Crystal record: Cd2Ru2O7 (Fd-3m)

This crystal was derived from Cd2Os2O7 (Fd-3m) by replacing Os by Ru.

Structure relaxed by PBEsol in the program Quantum ESPRESSO. Relaxed separately: the machine-learned potential SevenNet-l3i5.

Computing times, on virtual CPUs of a shared server
Method | k-points | One run
PBEsol (Quantum ESPRESSO) | 6×6×6 | 1.8 min on 8 CPUs
r2SCAN (VASP) | 6×6×6 | not given
HSE03 (VASP) | 3×3×3 | not given
SevenNet-l3i5 | n/a | 1.2 s on 1 CPU
One run is the wall time to compute the 22-atom cell from scratch, at fixed geometry with those k-points, plus any analysis of its bands, orbitals and charges, which differs between methods.

The density of states is a broadened average over interpolated bands, and can be 20% or more from the value at the Fermi level itself.

The crystal is cubic (Fd-3m). Its primitive cell in POSCAR format:
Cd2Ru2O7
1.0
5.8227 -4.1172 0
5.8227 2.0586 -3.5656
5.8227 2.0586 3.5656
O Cd Ru
14 4 4
Direct
0.25 0.25 0.25
0 0 0
0.556 0.944 0.556
0.306 0.694 0.306
0.556 0.556 0.944
0.944 0.556 0.556
0.556 0.944 0.944
0.944 0.944 0.556
0.944 0.556 0.944
0.694 0.306 0.306
0.306 0.694 0.694
0.694 0.306 0.694
0.306 0.306 0.694
0.694 0.694 0.306
0.125 0.125 0.125
0.625 0.125 0.125
0.125 0.625 0.125
0.125 0.125 0.625
0.625 0.625 0.625
0.125 0.625 0.625
0.625 0.125 0.625
0.625 0.625 0.125

Formation energy (eV/atom): PBEsol gives −1.070, SevenNet-l3i5 gives −0.971
Volume per atom (Å³): PBEsol gives 11.66, SevenNet-l3i5 gives 12.26
Bulk modulus (GPa): SevenNet-l3i5 gives 173
Density of states within 0.4 eV of E_F (states/eV per atom): PBEsol gives 0.65

It has no band gap in PBEsol, and the states at the Fermi level are mainly Ru d and O p.

At 0 K, SevenNet-l3i5 finds no imaginary vibration at the zone centre.